Computed properties of LaCeNi5Cu5 (Amm2)

This crystal was derived from La2Ni5Cu5 (Amm2; itself made from YCu5 by substitution) by replacing 50% of the La by Ce in an ordered pattern.

How was it computed?
Structure relaxed by PBE in the program GPAW. Relaxed separately: the machine-learned potential SevenNet-0.

Computing times, on virtual CPUs of a shared server
Method | k-points | One run
PBE (GPAW) | 4×7×7 | 22 min on 8 CPUs
r2SCAN (VASP) | 4×7×7 | not given
SevenNet-0 | n/a | under 1 s on 1 CPU
One run is the wall time to compute the 12-atom cell from scratch, at fixed geometry with those k-points, plus any analysis of its bands, orbitals and charges, which differs between methods.

The density of states is a broadened average over interpolated bands, and can be 20% or more from the value at the Fermi level itself. The properties listed below are for a state with no moment on Ni.

What does the calculation predict?
Formation energy (eV/atom): PBE gives −0.258, SevenNet-0 gives −0.254
Volume per atom (Å³): PBE gives 14.79, SevenNet-0 gives 14.61
Bulk modulus (GPa): SevenNet-0 gives 123
Density of states within 0.4 eV of E_F (states/eV per atom): PBE gives 1.05

It has no band gap in PBE, and the states at the Fermi level are mainly Ce f and Ni d.

What is known of its stability?
At 0 K, SevenNet-0 finds no imaginary vibration in a supercell of 48 atoms. Its PBE energy of mixing from La2Ni5Cu5 and Ce2Ni5Cu5 in the Amm2 structure is −4 meV/atom.

Where are the atoms?
The crystal is orthorhombic, Amm2 (No. 38), with a = 8.149 Å, b = 5.014 Å, c = 8.687 Å. Its sites are Ni 2a (0, 0, 0.339), 2a (0, 0, 0.660), 4c (0.248, 0, 0.501), 2b (1/2, 0, 0.661); Cu 8f (0.247, 0.251, 0.250), 2b (1/2, 0, 0.338); Ce 2a (0, 0, 0.000); La 2b (1/2, 0, 0.000).